Relaxed structures: Y2AuZn

In Y2AuZn, every Y atom was replaced by Sc, La or Lu. Each began in the structure of Y2AuZn, and the atoms and the lattice relaxed within its symmetry.

Y2AuZn (Pm), relaxed in PBEsol (our DFT code):
{"group": "Pm", "cell": {"a": 3.682, "b": 4.558, "c": 5.54, "beta": 102.62}, "sites": [["Au", "1a", 0.6733, 0, 0.4344], ["Y", "1a", 0.9987, 0, 0.9982], ["Y", "1b", 0.2251, 0.5, 0.5641], ["Zn", "1b", 0.5513, 0.5, 0.1186]]}

Y2AuZn (Pm), relaxed in vdW-DF3-opt2 (Quantum ESPRESSO):
{"group": "Pm", "cell": {"a": 3.7, "b": 4.581, "c": 5.561, "beta": 102.86}, "sites": [["Au", "1a", 0.677, 0, 0.4394], ["Y", "1a", 0.9976, 0, 0.9993], ["Y", "1b", 0.2262, 0.5, 0.5633], ["Zn", "1b", 0.5477, 0.5, 0.1132]]}

Y2AuZn (Pm), relaxed in HSE06 (our DFT code):
{"group": "Pm", "cell": {"a": 3.701, "b": 4.686, "c": 5.582, "beta": 101.55}, "sites": [["Au", "1a", 0.6677, 0, 0.4336], ["Y", "1a", 0.0049, 0, 0.0018], ["Y", "1b", 0.2201, 0.5, 0.562], ["Zn", "1b", 0.5558, 0.5, 0.1179]]}

Sc2AuZn (P4/mmm), relaxed in PBEsol (our DFT code):
{"group": "P4/mmm", "cell": {"a": 4.68, "c": 3.364}, "sites": [["Au", "1a", 0, 0, 0], ["Sc", "2e", 0, 0.5, 0.5], ["Zn", "1c", 0.5, 0.5, 0]]}

Sc2AuZn (P4/mmm), relaxed in HSE06 (our DFT code):
{"group": "P4/mmm", "cell": {"a": 4.756, "c": 3.378}, "sites": [["Au", "1a", 0, 0, 0], ["Sc", "2e", 0, 0.5, 0.5], ["Zn", "1c", 0.5, 0.5, 0]]}

La2AuZn (Pm), relaxed in PBEsol (our DFT code):
{"group": "Pm", "cell": {"a": 3.91, "b": 4.639, "c": 6.004, "beta": 106.75}, "sites": [["Au", "1a", 0.6797, 0, 0.4204], ["La", "1a", 0.9772, 0, 0.9909], ["La", "1b", 0.246, 0.5, 0.5695], ["Zn", "1b", 0.5456, 0.5, 0.1346]]}

La2AuZn (Pm), relaxed in vdW-DF3-opt2 (Quantum ESPRESSO):
{"group": "Pm", "cell": {"a": 3.956, "b": 4.701, "c": 6.034, "beta": 107.6}, "sites": [["Au", "1a", 0.6843, 0, 0.4277], ["La", "1a", 0.9756, 0, 0.9946], ["La", "1b", 0.2486, 0.5, 0.5664], ["Zn", "1b", 0.54, 0.5, 0.1266]]}

La2AuZn (Pm), relaxed in HSE06 (our DFT code):
{"group": "Pm", "cell": {"a": 3.967, "b": 4.846, "c": 5.828, "beta": 99.8}, "sites": [["Au", "1a", 0.6639, 0, 0.4265], ["La", "1a", 0.0185, 0, 0.0054], ["La", "1b", 0.2017, 0.5, 0.561], ["Zn", "1b", 0.5643, 0.5, 0.1224]]}

Lu2AuZn (Pm), relaxed in PBEsol (our DFT code):
{"group": "Pm", "cell": {"a": 3.539, "b": 4.546, "c": 5.342, "beta": 101.12}, "sites": [["Au", "1a", 0.6679, 0, 0.4409], ["Lu", "1a", 0.0105, 0, 0.9972], ["Lu", "1b", 0.2135, 0.5, 0.5653], ["Zn", "1b", 0.5567, 0.5, 0.1119]]}

Lu2AuZn (Pm), held on the lattice of Y2AuZn, relaxed in r2SCAN (our DFT code):
{"group": "Pm", "cell": {"a": 3.745, "b": 4.589, "c": 5.615, "beta": 103.1}, "sites": [["Au", "1a", 0.6826, 0, 0.4384], ["Lu", "1a", 0.9922, 0, 0.0003], ["Lu", "1b", 0.2316, 0.5, 0.5618], ["Zn", "1b", 0.5422, 0.5, 0.1147]]}

Lu2AuZn (Pm), held on the lattice of Y2AuZn, relaxed in PBEsol (our DFT code):
{"group": "Pm", "cell": {"a": 3.682, "b": 4.559, "c": 5.54, "beta": 102.62}, "sites": [["Au", "1a", 0.6782, 0, 0.4376], ["Lu", "1a", 0.9967, 0, 0.9986], ["Lu", "1b", 0.2276, 0.5, 0.5637], ["Zn", "1b", 0.5461, 0.5, 0.1154]]}

Lu2AuZn (Pm), held on the lattice of Y2AuZn, relaxed in HSE06 (our DFT code):
{"group": "Pm", "cell": {"a": 3.698, "b": 4.691, "c": 5.576, "beta": 101.39}, "sites": [["Au", "1a", 0.6715, 0, 0.4356], ["Lu", "1a", 0.0049, 0, 0.0024], ["Lu", "1b", 0.2197, 0.5, 0.5618], ["Zn", "1b", 0.5525, 0.5, 0.1155]]}
